Relaxed structures: CO2

Films of CO2 with (100) faces were cut to different thicknesses. Each has the bulk's composition, and bare surfaces. The in-plane lattice was held at the bulk's, and all atoms relaxed.

The (100) surface of CO2 (P41212), 4.0 Å film, relaxed in r2SCAN (VASP):
12
Lattice="4.0271 0 0 0 5.5786 0 0 0 15.7538" pbc="T T F"
O 3.693 0.904 5.495
O 1.945 5.102 5.718
C 3.291 5.421 5.837
O 3.957 4.338 6.309
C 1.281 4.317 6.592
O 1.689 3.626 7.47
O 2.338 0.837 8.284
C 2.746 1.527 9.162
O 0.07 1.549 9.445
C 0.736 2.632 9.916
O 2.082 2.313 10.036
O 0.334 3.693 10.258

The (100) surface of CO2 (P41212), 4.0 Å film, relaxed in PBEsol (Quantum ESPRESSO):
12
Lattice="4.029 0 0 0 5.5819 0 0 0 15.7538" pbc="T T F"
O 3.594 0.832 5.322
O 1.838 5.059 5.639
C 3.189 5.377 5.735
O 3.852 4.326 6.277
C 1.173 4.356 6.58
O 1.582 3.773 7.535
O 2.447 0.982 8.219
C 2.856 1.565 9.174
O 0.177 1.535 9.477
C 0.84 2.586 10.019
O 2.191 2.268 10.115
O 0.435 3.623 10.432

The (100) surface of CO2 (P41212), 6.0 Å film, relaxed in r2SCAN (VASP):
18
Lattice="4.0271 0 0 0 5.5786 0 0 0 17.7681" pbc="T T F"
O 3.085 1.128 6.227
O 3.325 4.398 6.729
C 3.025 0.237 6.997
C 0.576 4.277 7.005
O 1.233 5.298 6.979
O 0.978 3.036 7.311
O 3.053 0.274 8.399
O 2.726 2.57 8.701
C 1.332 2.766 8.662
C 3.345 1.418 9.106
O 0.713 1.614 9.067
O 1.039 3.91 9.369
O 2.991 1.148 10.457
C 1.012 3.946 10.771
O 3.246 4.464 10.789
C 2.59 5.485 10.763
O 1.312 5.365 11.04
O 1.071 3.056 11.541

The (100) surface of CO2 (P41212), 6.0 Å film, relaxed in PBEsol (Quantum ESPRESSO):
18
Lattice="4.029 0 0 0 5.5819 0 0 0 17.7681" pbc="T T F"
O 3.088 1.121 6.227
O 3.328 4.393 6.739
C 3.018 0.231 7.002
C 0.578 4.283 7.012
O 1.233 5.31 6.98
O 0.987 3.042 7.307
O 3.051 0.272 8.405
O 2.728 2.571 8.704
C 1.331 2.768 8.661
C 3.346 1.419 9.107
O 0.714 1.615 9.064
O 1.036 3.914 9.363
O 3.002 1.145 10.461
C 1.004 3.955 10.766
O 3.248 4.458 10.788
C 2.592 5.486 10.757
O 1.313 5.375 11.029
O 1.073 3.066 11.541

The (100) surface of CO2 (P41212), 8.1 Å film, relaxed in r2SCAN (VASP):
24
Lattice="4.0271 0 0 0 5.5786 0 0 0 19.7825" pbc="T T F"
O 3.111 1.113 6.285
O 3.328 4.367 6.771
O 1.245 5.293 6.836
C 2.952 0.201 7.018
C 0.588 4.27 6.964
O 1.019 3.04 7.267
O 2.949 0.229 8.438
C 1.28 2.746 8.636
O 2.664 2.541 8.748
O 0.656 1.585 8.993
C 3.28 1.366 9.114
O 0.956 3.93 9.295
O 3.071 1.14 10.487
C 0.747 4.155 10.669
O 3.371 4.375 10.79
O 1.363 5.331 11.035
C 2.748 5.536 11.147
O 1.078 3.018 11.345
O 3.008 0.251 12.516
C 3.439 1.481 12.818
C 1.075 2.99 12.764
O 2.782 2.504 12.947
O 0.699 1.578 13.012
O 0.916 3.902 13.498

The (100) surface of CO2 (P41212), 8.1 Å film, relaxed in PBEsol (Quantum ESPRESSO):
24
Lattice="4.029 0 0 0 5.5819 0 0 0 19.7825" pbc="T T F"
O 3.116 1.107 6.284
O 3.33 4.364 6.784
O 1.245 5.304 6.843
C 2.949 0.198 7.024
C 0.589 4.275 6.975
O 1.027 3.045 7.264
O 2.946 0.229 8.444
C 1.279 2.748 8.635
O 2.665 2.543 8.751
O 0.656 1.587 8.992
C 3.279 1.368 9.115
O 0.953 3.933 9.291
O 3.076 1.142 10.492
C 0.75 4.159 10.667
O 3.373 4.378 10.791
O 1.364 5.334 11.032
C 2.75 5.539 11.147
O 1.083 3.02 11.339
O 3.002 0.254 12.518
C 3.44 1.484 12.808
C 1.08 2.989 12.759
O 2.784 2.513 12.94
O 0.699 1.573 12.999
O 0.913 3.898 13.499
